Relaxed structures: HfNbN2

One point defect at a time was put into HfNbN2: N vacancy (next to 3 Hf and 3 Nb); Nb-on-Hf antisite (site 1 of 2); C interstitial. The perfect cell has 48 atoms. Its lattice was held, and the atoms relaxed.

HfNbN2 (P-6m2), relaxed in r2SCAN:
{"group": "P-6m2", "cell": {"a": 3.054, "c": 16.517}, "sites": [["Hf", "1d", "1/3", "2/3", 0.5], ["Hf", "2g", 0, 0, 0.3343], ["N", "2i", "2/3", "1/3", 0.0834], ["N", "2i", "2/3", "1/3", 0.2481], ["N", "2i", "2/3", "1/3", 0.4173], ["Nb", "1a", 0, 0, 0], ["Nb", "2h", "1/3", "2/3", 0.1669]]}

HfNbN2 (P-6m2), relaxed in PBEsol:
{"group": "P-6m2", "cell": {"a": 3.039, "c": 16.367}, "sites": [["Hf", "1d", "1/3", "2/3", 0.5], ["Hf", "2g", 0, 0, 0.3336], ["N", "2i", "2/3", "1/3", 0.083], ["N", "2i", "2/3", "1/3", 0.2471], ["N", "2i", "2/3", "1/3", 0.4168], ["Nb", "1a", 0, 0, 0], ["Nb", "2h", "1/3", "2/3", 0.1663]]}

A neutral N vacancy (next to 3 Hf and 3 Nb) in HfNbN2 (P-6m2), 48-atom cell, relaxed in r2SCAN:
{"group": "P3m1", "cell": {"a": 6.108, "c": 16.517}, "sites": [["Hf", "1a", 0, 0, 0.335], ["Hf", "1a", 0, 0, 0.6685], ["Hf", "1c", "2/3", "1/3", 0.4991], ["Hf", "3d", 0.0007, 0.5004, 0.3346], ["Hf", "3d", 0.167, 0.334, 0.5012], ["Hf", "3d", 0.5021, 0.0041, 0.6674], ["N", "1b", "1/3", "2/3", 0.0821], ["N", "1b", "1/3", "2/3", 0.2478], ["N", "1b", "1/3", "2/3", 0.4171], ["N", "1b", "1/3", "2/3", 0.5858], ["N", "1b", "1/3", "2/3", 0.9134], ["N", "3d", 0.3323, 0.1661, 0.4173], ["N", "3d", 0.3323, 0.1662, 0.5845], ["N", "3d", 0.3335, 0.1667, 0.2475], ["N", "3d", 0.3337, 0.1668, 0.0825], ["N", "3d", 0.3344, 0.1672, 0.7531], ["N", "3d", 0.3361, 0.168, 0.9165], ["Nb", "1a", 0, 0, 0.9989], ["Nb", "1c", "2/3", "1/3", 0.1663], ["Nb", "1c", "2/3", "1/3", 0.8323], ["Nb", "3d", 0.0003, 0.5001, 0.9983], ["Nb", "3d", 0.1646, 0.3292, 0.8311], ["Nb", "3d", 0.1668, 0.3336, 0.1663]]}

A neutral N vacancy (next to 3 Hf and 3 Nb) in HfNbN2 (P-6m2), 48-atom cell, relaxed in PBEsol:
{"group": "P3m1", "cell": {"a": 6.078, "c": 16.367}, "sites": [["Hf", "1b", "1/3", "2/3", 0.4993], ["Hf", "1c", "2/3", "1/3", 0.3341], ["Hf", "1c", "2/3", "1/3", 0.6689], ["Hf", "3d", 0.1663, 0.3326, 0.3338], ["Hf", "3d", 0.1685, 0.337, 0.6678], ["Hf", "3d", 0.3327, 0.1663, 0.5014], ["N", "1a", 0, 0, 0.0818], ["N", "1a", 0, 0, 0.2466], ["N", "1a", 0, 0, 0.4167], ["N", "1a", 0, 0, 0.5865], ["N", "1a", 0, 0, 0.9136], ["N", "3d", 0.0001, 0.5, 0.2464], ["N", "3d", 0.0004, 0.5002, 0.0821], ["N", "3d", 0.0005, 0.5003, 0.754], ["N", "3d", 0.002, 0.501, 0.917], ["N", "3d", 0.5001, 0.0001, 0.5848], ["N", "3d", 0.5005, 0.0009, 0.4169], ["Nb", "1b", "1/3", "2/3", 0.1657], ["Nb", "1b", "1/3", "2/3", 0.8329], ["Nb", "1c", "2/3", "1/3", 0.9991], ["Nb", "3d", 0.1664, 0.3329, 0.9983], ["Nb", "3d", 0.333, 0.1665, 0.1657], ["Nb", "3d", 0.3374, 0.1687, 0.8323]]}

A neutral Nb-on-Hf antisite (site 1 of 2) in HfNbN2 (P-6m2), 48-atom cell, relaxed in r2SCAN:
{"group": "P3m1", "cell": {"a": 6.108, "c": 16.517}, "sites": [["Hf", "1a", 0, 0, 0.3348], ["Hf", "1c", "2/3", "1/3", 0.4999], ["Hf", "3d", 0.001, 0.5005, 0.3346], ["Hf", "3d", 0.0015, 0.5008, 0.6661], ["Hf", "3d", 0.1664, 0.3328, 0.4994], ["N", "1b", "1/3", "2/3", 0.0834], ["N", "1b", "1/3", "2/3", 0.2482], ["N", "1b", "1/3", "2/3", 0.4176], ["N", "1b", "1/3", "2/3", 0.5828], ["N", "1b", "1/3", "2/3", 0.752], ["N", "1b", "1/3", "2/3", 0.9169], ["N", "3d", 0.3322, 0.1661, 0.7516], ["N", "3d", 0.3328, 0.1664, 0.5825], ["N", "3d", 0.3332, 0.1666, 0.0835], ["N", "3d", 0.3333, 0.1666, 0.2483], ["N", "3d", 0.3338, 0.1669, 0.9167], ["N", "3d", 0.3357, 0.1678, 0.4168], ["Nb", "1a", 0, 0, 0.6653], ["Nb", "1a", 0, 0, 0.9998], ["Nb", "1c", "2/3", "1/3", 0.1672], ["Nb", "1c", "2/3", "1/3", 0.8333], ["Nb", "3d", 0.1662, 0.3323, 0.8331], ["Nb", "3d", 0.1665, 0.333, 0.1669], ["Nb", "3d", 0.5, 0, 0.0001]]}

A neutral Nb-on-Hf antisite (site 1 of 2) in HfNbN2 (P-6m2), 48-atom cell, relaxed in PBEsol:
{"group": "P3m1", "cell": {"a": 6.078, "c": 16.367}, "sites": [["Hf", "1a", 0, 0, 0.334], ["Hf", "1c", "2/3", "1/3", 0.5002], ["Hf", "3d", 0.0005, 0.5003, 0.3338], ["Hf", "3d", 0.001, 0.5005, 0.6668], ["Hf", "3d", 0.1665, 0.3329, 0.4997], ["N", "1b", "1/3", "2/3", 0.083], ["N", "1b", "1/3", "2/3", 0.2471], ["N", "1b", "1/3", "2/3", 0.417], ["N", "1b", "1/3", "2/3", 0.5835], ["N", "1b", "1/3", "2/3", 0.7531], ["N", "1b", "1/3", "2/3", 0.9171], ["N", "3d", 0.3308, 0.1654, 0.7525], ["N", "3d", 0.3314, 0.1657, 0.5835], ["N", "3d", 0.3331, 0.1666, 0.2472], ["N", "3d", 0.3332, 0.1666, 0.083], ["N", "3d", 0.334, 0.167, 0.9169], ["N", "3d", 0.3353, 0.1677, 0.4165], ["Nb", "1a", 0, 0, 0.6661], ["Nb", "1a", 0, 0, 0.9997], ["Nb", "1c", "2/3", "1/3", 0.1665], ["Nb", "1c", "2/3", "1/3", 0.8337], ["Nb", "3d", 0.1662, 0.3324, 0.8336], ["Nb", "3d", 0.1665, 0.3331, 0.1662], ["Nb", "3d", 0.5, 0, 0]]}

A neutral C interstitial in HfNbN2 (P-6m2), 48-atom cell, relaxed in r2SCAN:
49
Lattice="6.1081 0 0 -3.0541 5.2898 0 0 0 16.5172" pbc="T T T"
Nb 0.054 1.757 0.015
Nb 3.103 1.765 0.014
Nb -1.481 4.403 0.014
N 3.083 0.015 1.338
N -1.47 2.639 1.392
N 1.624 2.604 1.364
N -2.955 5.252 1.374
Nb 4.653 0.738 2.671
Nb 0.182 3.566 2.677
Nb 1.585 0.892 2.793
Nb 3.183 3.521 2.827
N 0 0.046 4.13
N 3.079 0.006 4.084
N 4.263 2.03 4.13
N 1.568 2.692 4.124
C -1.192 3.195 4.133
Hf -0.056 1.863 5.547
Hf 1.474 4.49 5.514
Hf -1.581 4.593 5.644
Hf 2.934 1.803 5.662
N 4.519 2.729 6.927
N 1.442 2.764 6.946
N 3.042 0.062 6.969
N 6.001 0.086 6.95
Hf 1.456 0.965 8.322
Hf 4.523 0.967 8.319
Hf -0.066 3.606 8.314
Hf 2.992 3.609 8.32
N 3.007 0.069 9.676
N 6.065 0.065 9.674
N 1.486 2.714 9.674
N 4.528 2.718 9.679
Hf -0.035 1.824 11.03
Hf 3.011 1.819 11.036
Hf -1.562 4.48 11.037
Hf 1.482 4.474 11.027
N 3.049 0.039 12.45
N -1.536 2.685 12.446
N 1.521 2.688 12.45
N -0.009 0.036 12.45
Nb 1.537 0.906 13.784
Nb 4.593 0.906 13.783
Nb 0.012 3.551 13.784
Nb 3.063 3.553 13.783
N 0.032 0.01 15.154
N 3.085 0.011 15.152
N -1.496 2.656 15.158
N 1.559 2.653 15.153
Nb 1.581 4.4 16.511

A neutral C interstitial in HfNbN2 (P-6m2), 48-atom cell, relaxed in PBEsol:
49
Lattice="6.0781 0 0 -3.0391 5.2638 0 0 0 16.3671" pbc="T T T"
Nb 0.056 1.745 0.015
Nb 3.092 1.754 0.009
Nb -1.47 4.377 0.01
N 3.062 0.016 1.315
N 1.623 2.589 1.345
N -1.46 2.624 1.373
N -2.935 5.221 1.352
Nb 4.628 0.733 2.623
Nb 0.182 3.551 2.632
Nb 1.578 0.886 2.76
Nb 3.167 3.502 2.793
N 3.062 0.007 4.03
N 0.003 0.049 4.073
N 4.234 2.02 4.071
N 1.556 2.674 4.069
C -1.187 3.183 4.08
Hf -0.061 1.859 5.484
Hf 1.473 4.466 5.456
Hf 2.923 1.797 5.609
Hf -1.572 4.57 5.592
N 3.026 0.064 6.904
N 5.973 0.091 6.883
N 1.432 2.748 6.88
N 4.497 2.718 6.859
Hf 1.45 0.961 8.247
Hf 4.501 0.962 8.243
Hf -0.065 3.59 8.238
Hf 2.975 3.592 8.245
N 2.991 0.07 9.599
N 6.037 0.067 9.595
N 1.478 2.7 9.595
N 4.506 2.705 9.599
Hf -0.035 1.815 10.942
Hf 1.479 4.45 10.941
Hf 3 1.812 10.951
Hf -1.554 4.453 10.951
N -0.01 0.037 12.356
N 3.032 0.04 12.355
N -1.529 2.672 12.352
N 1.512 2.674 12.355
Nb 1.525 0.904 13.669
Nb 4.567 0.904 13.667
Nb 0.008 3.535 13.668
Nb 3.045 3.537 13.669
N 0.031 0.01 15.022
N 3.07 0.01 15.019
N -1.488 2.642 15.026
N 1.551 2.64 15.022
Nb 1.576 4.374 16.359
